Crystal record: Hg4SSeTe2 (Cm)

This crystal was derived from Cd4SSeTe2 (Cm; itself made from Cd2SeTe by substitution) by replacing Cd by Hg.

Method
The geometry is from PBEsol (VASP, 450 eV cutoff) under symmetry constraints. Values from the machine-learned potential PET-MAD-S 1.6 follow a separate relaxation.

Computing times, on virtual CPUs of a shared server
Method | k-points | One run
PBEsol (VASP) | 10×10×5 | 2.5 min on 6 CPUs
PET-MAD-S 1.6 | n/a | under 1 s on 1 CPU
One run is the wall time to compute the 8-atom cell from scratch, at fixed geometry with those k-points, plus any analysis of its bands, orbitals and charges, which differs between methods.

The formation energy's elemental references include the S8 molecule.

Properties
Property | PBEsol | PET-MAD-S 1.6
Formation energy (eV/atom) | −0.140 | −0.200
Volume per atom (Å³) | 30.84 | 31.64
Bulk modulus (GPa) | n/a | 43

It has no band gap in PBEsol.

Stability
At 0 K, PET-MAD-S 1.6 finds no imaginary vibration in a supercell of 64 atoms.

Structure
Monoclinic, Cm (No. 8), with a = 14.725 Å, b = 4.432 Å, c = 7.679 Å, β = 100.1°
S 2a (0.1894, 0, 0.064)
Se 2a (0.6876, 0, 0.562)
Hg 2a (0.5049, 0, 0.503), 2a (0.2410, 0, 0.756), 2a (0.0151, 0, 0.003), 2a (0.7413, 0, 0.239)
Te 2a (0.4358, 0, 0.816), 2a (0.9349, 0, 0.307)